Relaxed structures: BiSbBr6

Sheets with different numbers of (0001) layers were taken from layered BiSbBr6, stacked as in the bulk. Each sheet stands free in vacuum, and its atoms and in-plane lattice relaxed.

A sheet of BiSbBr6 (R3), 1 layer, relaxed in PBE+D3(BJ) (VASP):
8
Lattice="7.0777 0 0 -3.5389 6.1295 0 0 0 16.2943" pbc="T T F"
Br 2.428 0.04 6.484
Br 5.829 2.083 6.484
Br 2.359 4.007 6.484
Sb 3.539 2.043 8.149
Bi 0 4.086 8.148
Br 4.649 0.04 9.813
Br 1.249 2.083 9.813
Br 4.719 4.007 9.813

A sheet of BiSbBr6 (R3), 2 layers, relaxed in PBE+D3(BJ) (VASP):
16
Lattice="7.0722 0 0 -3.5361 6.1247 0 0 0 22.6619" pbc="T T F"
Br 2.435 0.03 6.467
Br 5.829 2.093 6.467
Br 2.345 4.001 6.467
Sb 3.536 2.042 8.13
Bi 0 4.083 8.143
Br 4.68 0.05 9.78
Br 1.24 2.047 9.78
Br 4.689 4.028 9.78
Br -1.134 2.073 12.882
Br 2.308 4.106 12.882
Br -1.174 6.071 12.882
Bi 0 0 14.525
Sb 0 4.083 14.537
Br 1.107 2.09 16.197
Br -2.28 4.122 16.197
Br 1.173 6.038 16.197

A sheet of BiSbBr6 (R3), 3 layers, relaxed in PBE+D3(BJ) (VASP):
24
Lattice="7.0713 0 0 -3.5356 6.1239 0 0 0 29.0295" pbc="T T F"
Br 2.433 0.03 6.464
Br 5.829 2.092 6.464
Br 2.345 4.002 6.464
Sb 3.536 2.041 8.126
Bi 0 4.083 8.138
Br 4.678 0.05 9.776
Br 1.24 2.047 9.776
Br 4.689 4.026 9.776
Br -1.127 2.063 12.866
Br 2.313 4.116 12.866
Br -1.186 6.069 12.866
Bi 0 0 14.52
Sb 0 4.083 14.518
Br 1.14 2.1 16.163
Br -2.287 4.087 16.163
Br 1.147 6.061 16.163
Br 2.307 0.024 19.254
Br 5.897 1.986 19.254
Br 2.403 4.114 19.254
Sb 0 0 20.911
Bi 3.536 2.041 20.897
Br 4.791 0.037 22.569
Br 1.172 1.956 22.569
Br 4.643 4.131 22.569
